Relaxed structures: HfGe5N8

In HfGe5N8, every Ge atom was replaced by Si or Sn. Each began in the structure of HfGe5N8, and the atoms and the lattice relaxed within its symmetry.

HfSi5N8 (I-4), relaxed in r2SCAN (VASP):
{"group": "I-4", "cell": {"a": 6.661, "c": 6.584}, "sites": [["Hf", "2b", 0, 0, 0.5], ["N", "8g", 0.0371, 0.2766, 0.1015], ["N", "8g", 0.0413, 0.2425, 0.6694], ["Si", "2c", 0, 0.5, 0.25], ["Si", "8g", 0.1128, 0.747, 0.8779]]}

HfSn5N8 (I-4), relaxed in PBEsol (VASP):
{"group": "I-4", "cell": {"a": 7.459, "c": 7.527}, "sites": [["Hf", "2b", 0, 0, 0.5], ["N", "8g", 0.0148, 0.2619, 0.1126], ["N", "8g", 0.0158, 0.2334, 0.6393], ["Sn", "2c", 0, 0.5, 0.25], ["Sn", "8g", 0.1203, 0.7479, 0.875]]}

HfSi5N8 (I-4), held on the lattice of HfGe5N8, relaxed in r2SCAN (VASP):
{"group": "I-4", "cell": {"a": 6.964, "c": 6.916}, "sites": [["Hf", "2b", 0, 0, 0.5], ["N", "8g", 0.0404, 0.2819, 0.0955], ["N", "8g", 0.044, 0.2371, 0.6729], ["Si", "2c", 0, 0.5, 0.25], ["Si", "8g", 0.1128, 0.7441, 0.8759]]}

HfSi5N8 (I-4), held on the lattice of HfGe5N8, relaxed in PBEsol (VASP):
{"group": "I-4", "cell": {"a": 6.956, "c": 6.907}, "sites": [["Hf", "2b", 0, 0, 0.5], ["N", "8g", 0.0403, 0.2816, 0.0958], ["N", "8g", 0.0438, 0.2368, 0.6725], ["Si", "2c", 0, 0.5, 0.25], ["Si", "8g", 0.1132, 0.7449, 0.8763]]}
